Relaxed structures: VMnP

In VMnP, every V atom was replaced by Cr, Hf or Ta. Each began in the structure of VMnP, and the atoms and the lattice relaxed within its symmetry.

VMnP (P4/nmm), spin-polarized, relaxed in PBE (GPAW):
{"group": "P4/nmm", "origin": 2, "cell": {"a": 3.474, "c": 6.071}, "sites": [["Mn", "2a", 0.25, 0.75, 0], ["P", "2c", 0.25, 0.25, 0.7388], ["V", "2c", 0.25, 0.25, 0.3427]]}

TaMnP (P4/nmm), held on the lattice of VMnP, spin-polarized, relaxed in PBE (GPAW):
{"group": "P4/nmm", "origin": 2, "cell": {"a": 3.474, "c": 6.071}, "sites": [["Mn", "2a", 0.25, 0.75, 0], ["P", "2c", 0.25, 0.25, 0.7598], ["Ta", "2c", 0.25, 0.25, 0.3457]]}
